Relaxed structures: Hf7TaC6N2

One point defect at a time was put into Hf7TaC6N2: C vacancy (site 4 of 6); Hf vacancy (site 6 of 7); Ta-on-Hf antisite (site 6 of 7). The perfect cell has 48 atoms. Its lattice was held, and the atoms relaxed.

Hf7TaC6N2 (Cm), relaxed in r2SCAN:
{"group": "Cm", "cell": {"a": 5.622, "b": 3.246, "c": 21.28, "beta": 95.05}, "sites": [["C", "2a", 0.0634, 0, 0.1903], ["C", "2a", 0.1872, 0.5, 0.0616], ["C", "2a", 0.1882, 0, 0.5645], ["C", "2a", 0.312, 0.5, 0.4361], ["C", "2a", 0.4362, 0, 0.3085], ["C", "2a", 0.4377, 0.5, 0.813], ["Hf", "2a", 0.0007, 0, 0.0021], ["Hf", "2a", 0.1245, 0, 0.3734], ["Hf", "2a", 0.1246, 0.5, 0.8741], ["Hf", "2a", 0.2507, 0, 0.7519], ["Hf", "2a", 0.3746, 0.5, 0.6238], ["Hf", "2a", 0.3756, 0, 0.1267], ["Hf", "2a", 0.4996, 0, 0.4987], ["N", "2a", 0.0626, 0.5, 0.6879], ["N", "2a", 0.3128, 0, 0.9383], ["Ta", "2a", 0.2497, 0.5, 0.2492]]}

Hf7TaC6N2 (Cm), relaxed in PBEsol:
{"group": "Cm", "cell": {"a": 5.587, "b": 3.226, "c": 21.139, "beta": 95.05}, "sites": [["C", "2a", 0.0634, 0, 0.1904], ["C", "2a", 0.1873, 0.5, 0.0619], ["C", "2a", 0.1881, 0, 0.5642], ["C", "2a", 0.312, 0.5, 0.436], ["C", "2a", 0.4362, 0, 0.3086], ["C", "2a", 0.4377, 0.5, 0.813], ["Hf", "2a", 0.0005, 0, 0.0018], ["Hf", "2a", 0.1244, 0, 0.3733], ["Hf", "2a", 0.1247, 0.5, 0.8744], ["Hf", "2a", 0.2506, 0, 0.7516], ["Hf", "2a", 0.3748, 0.5, 0.6241], ["Hf", "2a", 0.3755, 0, 0.1266], ["Hf", "2a", 0.4997, 0, 0.4988], ["N", "2a", 0.0627, 0.5, 0.6878], ["N", "2a", 0.3127, 0, 0.9382], ["Ta", "2a", 0.2497, 0.5, 0.2493]]}

A neutral C vacancy (site 4 of 6) in Hf7TaC6N2 (Cm), 48-atom cell, relaxed in r2SCAN:
47
Lattice="4.8686 -2.8109 0 -4.8686 -2.8109 0 1.6229 -0.937 -21.1974" pbc="T T T"
N -1.622 -2.81 -19.888
N 1.622 -2.811 -19.896
N 4.869 -2.812 -19.888
Hf -1.621 -4.684 -18.528
Hf 1.623 -4.687 -18.528
Hf -0.002 -1.873 -18.528
C -3.245 -3.747 -17.233
C 0 -3.748 -17.233
C 3.245 -3.748 -17.233
Hf 0 -5.621 -15.936
Hf -1.624 -2.811 -15.936
Hf 1.624 -2.811 -15.938
N -1.622 -4.684 -14.584
N 1.623 -4.685 -14.584
N -0.001 -1.873 -14.58
Hf 0 -3.745 -13.212
Hf 3.248 -3.749 -13.212
Hf 1.62 -0.939 -13.212
C 0 -5.618 -11.961
C -1.626 -2.813 -11.961
C 1.626 -2.813 -11.962
Hf 1.623 -4.685 -10.591
Hf 3.246 -1.874 -10.591
Hf 0 -1.874 -10.538
C 0 -3.754 -9.222
C -3.241 -3.745 -9.222
C 3.241 -3.745 -9.222
Hf 0 -5.536 -7.944
Hf -1.697 -2.854 -7.944
Hf 1.697 -2.854 -7.943
C -1.622 -4.684 -6.554
C 1.623 -4.685 -6.554
Ta 0 -3.904 -5.245
Ta -3.11 -3.67 -5.245
Ta 3.11 -3.67 -5.245
C -1.624 -2.811 -4.055
C 1.624 -2.811 -4.055
C 4.868 -2.81 -4.055
Hf 0 -1.874 -2.751
Hf 1.623 -4.685 -2.657
Hf 3.246 -1.874 -2.657
C 0 -3.753 -1.307
C -3.241 -3.745 -1.307
C 3.241 -3.745 -1.307
Hf -1.618 -2.808 -0.053
Hf 1.618 -2.808 -0.053
Hf 0 -0.005 -0.053

A neutral C vacancy (site 4 of 6) in Hf7TaC6N2 (Cm), 48-atom cell, relaxed in PBEsol:
47
Lattice="4.8388 -2.7937 0 -4.8388 -2.7937 0 1.6129 -0.9312 -21.0572" pbc="T T T"
N -1.612 -2.793 -19.756
N 1.613 -2.793 -19.763
N 4.839 -2.795 -19.756
Hf -1.611 -4.655 -18.411
Hf 1.613 -4.658 -18.411
Hf -0.001 -1.862 -18.411
C 0 -3.725 -17.119
C 3.226 -3.725 -17.119
C 1.613 -0.931 -17.119
Hf 0 -5.586 -15.824
Hf -1.614 -2.794 -15.824
Hf 1.614 -2.794 -15.826
N -1.612 -4.656 -14.486
N 1.613 -4.657 -14.486
N -0.001 -1.862 -14.483
Hf 0 -3.722 -13.13
Hf 3.228 -3.726 -13.13
Hf 1.611 -0.933 -13.13
C 0 -5.584 -11.875
C -1.616 -2.795 -11.875
C 1.616 -2.795 -11.876
Hf 1.613 -4.656 -10.524
Hf 0 -1.862 -10.475
Hf 3.226 -1.862 -10.524
C -3.22 -3.722 -9.16
C 0 -3.731 -9.16
C 3.22 -3.721 -9.16
Hf 0 -5.506 -7.89
Hf -1.683 -2.834 -7.89
Hf 1.683 -2.834 -7.89
C 1.613 -4.657 -6.513
C 3.226 -1.862 -6.513
Ta 0 -3.871 -5.213
Ta -3.099 -3.652 -5.213
Ta 3.1 -3.652 -5.213
C -1.613 -2.794 -4.028
C 1.613 -2.794 -4.029
C 4.839 -2.794 -4.028
Hf 0 -1.863 -2.723
Hf 1.613 -4.656 -2.639
Hf 3.226 -1.863 -2.639
C -3.222 -3.723 -1.305
C 0 -3.729 -1.305
C 3.222 -3.723 -1.304
Hf -1.61 -2.791 -0.047
Hf 1.609 -2.792 -0.047
Hf 0 -0.004 -0.047

A neutral Hf vacancy (site 6 of 7) in Hf7TaC6N2 (Cm), 48-atom cell, relaxed in r2SCAN:
47
Lattice="4.8686 -2.8109 0 -4.8686 -2.8109 0 1.6229 -0.937 -21.1974" pbc="T T T"
N -1.623 -2.811 -19.89
N 1.623 -2.811 -19.89
N 4.869 -2.811 -19.89
Hf 1.623 -4.685 -18.532
Hf 0 -1.874 -18.532
Hf 3.246 -1.873 -18.532
C 0 -3.748 -17.232
C 3.246 -3.748 -17.232
C 1.623 -0.937 -17.232
Hf -1.623 -2.811 -15.93
Hf 1.623 -2.811 -15.936
Hf 4.869 -2.811 -15.936
N -1.623 -4.683 -14.595
N 1.624 -4.685 -14.595
N -0.002 -1.875 -14.595
Hf 0.01 -3.754 -13.191
Hf 3.246 -3.736 -13.191
Hf 1.612 -0.943 -13.191
C -1.623 -2.811 -11.966
C 1.623 -2.811 -11.993
C 4.868 -2.811 -11.993
Hf 1.656 -4.704 -10.508
Hf -1.623 -4.647 -10.508
Hf -0.033 -1.893 -10.508
C 0.09 -3.8 -9.299
C 3.246 -3.644 -9.299
C 1.533 -0.989 -9.299
Hf 1.623 -2.811 -7.945
Hf 4.869 -2.811 -7.945
C 1.567 -4.653 -6.464
C 3.246 -1.938 -6.464
C 0.056 -1.842 -6.464
Ta 3.246 -3.789 -5.35
Ta -3.21 -3.727 -5.35
Ta -0.036 -3.727 -5.351
C -1.623 -2.811 -4.024
C 1.623 -2.811 -4.011
C 4.869 -2.811 -4.011
Hf 1.615 -4.68 -2.707
Hf 0.008 -1.869 -2.707
Hf 3.246 -1.883 -2.707
C -3.245 -3.747 -1.305
C -0.001 -3.747 -1.305
C 3.246 -3.749 -1.305
Hf -1.623 -2.811 -0.047
Hf 1.623 -2.811 -0.041
Hf 4.869 -2.811 -0.041

A neutral Hf vacancy (site 6 of 7) in Hf7TaC6N2 (Cm), 48-atom cell, relaxed in PBEsol:
47
Lattice="4.8388 -2.7937 0 -4.8388 -2.7937 0 1.6129 -0.9312 -21.0572" pbc="T T T"
N -1.613 -2.793 -19.76
N 1.613 -2.794 -19.759
N 4.839 -2.794 -19.759
Hf -1.613 -4.656 -18.413
Hf 1.613 -4.656 -18.413
Hf 0 -1.863 -18.413
C 0 -3.725 -17.116
C 3.226 -3.725 -17.116
C 1.613 -0.931 -17.116
Hf -1.613 -2.794 -15.819
Hf 1.613 -2.794 -15.824
Hf 4.839 -2.794 -15.824
N -1.613 -4.654 -14.488
N 1.614 -4.657 -14.488
N -0.002 -1.864 -14.488
Hf 0.01 -3.731 -13.115
Hf 3.226 -3.713 -13.115
Hf 1.603 -0.937 -13.115
C -1.613 -2.793 -11.867
C 1.613 -2.794 -11.893
C 4.839 -2.794 -11.893
Hf 1.64 -4.672 -10.453
Hf -1.613 -4.624 -10.453
Hf -0.028 -1.878 -10.453
C 0.076 -3.769 -9.224
C 3.226 -3.637 -9.225
C 1.537 -0.975 -9.225
Hf 1.613 -2.794 -7.885
Hf 4.839 -2.794 -7.885
C 1.57 -4.631 -6.437
C 3.226 -1.912 -6.437
C 0.043 -1.837 -6.437
Ta 3.226 -3.765 -5.31
Ta -3.191 -3.705 -5.31
Ta -0.034 -3.705 -5.31
C -1.613 -2.794 -4.001
C 1.613 -2.794 -3.996
C 4.839 -2.794 -3.996
Hf 1.606 -4.652 -2.689
Hf 0.007 -1.858 -2.689
Hf 3.226 -1.871 -2.689
C -3.224 -3.724 -1.306
C -0.001 -3.724 -1.306
C 3.226 -3.727 -1.306
Hf -1.613 -2.794 -0.041
Hf 1.613 -2.794 -0.037
Hf 4.839 -2.794 -0.037

A neutral Ta-on-Hf antisite (site 6 of 7) in Hf7TaC6N2 (Cm), 48-atom cell, relaxed in r2SCAN:
48
Lattice="4.8686 -2.8109 0 -4.8686 -2.8109 0 1.6229 -0.937 -21.1974" pbc="T T T"
N -1.623 -2.811 -19.894
N 1.623 -2.811 -19.894
N 4.869 -2.811 -19.894
Hf 1.623 -4.685 -18.527
Hf 0 -1.874 -18.527
Hf 3.246 -1.874 -18.527
C 0 -3.748 -17.23
C 3.246 -3.748 -17.23
C 1.623 -0.937 -17.23
Hf -1.623 -2.811 -15.932
Hf 1.623 -2.811 -15.933
Hf 4.869 -2.811 -15.933
N 1.623 -4.685 -14.568
N 0.001 -1.874 -14.568
N 3.246 -1.875 -14.568
Hf -3.245 -3.747 -13.207
Hf -0.001 -3.747 -13.207
Hf 3.245 -3.748 -13.207
C -1.623 -2.811 -11.941
C 1.623 -2.811 -11.944
C 4.869 -2.811 -11.944
Hf 1.62 -4.683 -10.554
Hf 0.004 -1.872 -10.554
Hf 3.246 -1.879 -10.554
C 3.246 -3.78 -9.207
C -3.218 -3.732 -9.207
C -0.028 -3.732 -9.207
Ta -1.621 -2.812 -7.926
Hf 1.624 -2.811 -7.903
Hf 4.87 -2.811 -7.903
C -1.623 -4.663 -6.57
C 1.641 -4.695 -6.57
C -0.019 -1.884 -6.57
Ta 0 -3.748 -5.3
Ta 3.244 -3.745 -5.3
Ta 1.62 -0.937 -5.3
C -1.623 -2.811 -4.063
C 1.623 -2.811 -4.054
C 4.869 -2.811 -4.054
Hf 1.622 -4.684 -2.705
Hf 0 -1.873 -2.705
Hf 3.245 -1.875 -2.705
C 0 -3.748 -1.318
C 3.245 -3.747 -1.318
C 1.622 -0.937 -1.318
Hf -1.623 -2.811 -0.057
Hf 1.623 -2.811 -0.056
Hf 4.869 -2.811 -0.056

A neutral Ta-on-Hf antisite (site 6 of 7) in Hf7TaC6N2 (Cm), 48-atom cell, relaxed in PBEsol:
48
Lattice="4.8388 -2.7937 0 -4.8388 -2.7937 0 1.6129 -0.9312 -21.0572" pbc="T T T"
N -1.613 -2.794 -19.761
N 1.613 -2.794 -19.761
N 4.839 -2.794 -19.761
Hf 1.613 -4.656 -18.411
Hf 0 -1.863 -18.411
Hf 3.226 -1.863 -18.411
C 0 -3.725 -17.116
C 3.226 -3.725 -17.116
C 1.613 -0.931 -17.116
Hf -1.613 -2.794 -15.821
Hf 1.613 -2.794 -15.821
Hf 4.839 -2.794 -15.821
N 1.612 -4.656 -14.472
N 0.001 -1.862 -14.472
N 3.226 -1.863 -14.472
Hf -3.225 -3.724 -13.126
Hf -0.001 -3.724 -13.126
Hf 3.226 -3.726 -13.126
C -1.613 -2.794 -11.856
C 1.613 -2.794 -11.859
C 4.839 -2.793 -11.859
Hf 1.609 -4.654 -10.487
Hf 0.004 -1.86 -10.487
Hf 3.226 -1.867 -10.487
C 3.226 -3.755 -9.147
C -3.2 -3.71 -9.147
C -0.026 -3.71 -9.147
Ta -1.612 -2.794 -7.869
Hf 1.613 -2.794 -7.851
Hf 4.839 -2.794 -7.851
C 1.631 -4.666 -6.528
C -1.613 -4.636 -6.528
C -0.018 -1.873 -6.528
Ta 0.002 -3.726 -5.267
Ta 3.225 -3.721 -5.267
Ta 1.609 -0.932 -5.267
C -1.613 -2.794 -4.035
C 1.613 -2.794 -4.027
C 4.839 -2.794 -4.027
Hf 1.612 -4.656 -2.684
Hf 0 -1.862 -2.684
Hf 3.226 -1.863 -2.684
C 0.001 -3.725 -1.316
C 3.226 -3.724 -1.316
C 1.612 -0.931 -1.316
Hf -1.613 -2.794 -0.05
Hf 1.613 -2.794 -0.049
Hf 4.839 -2.794 -0.049
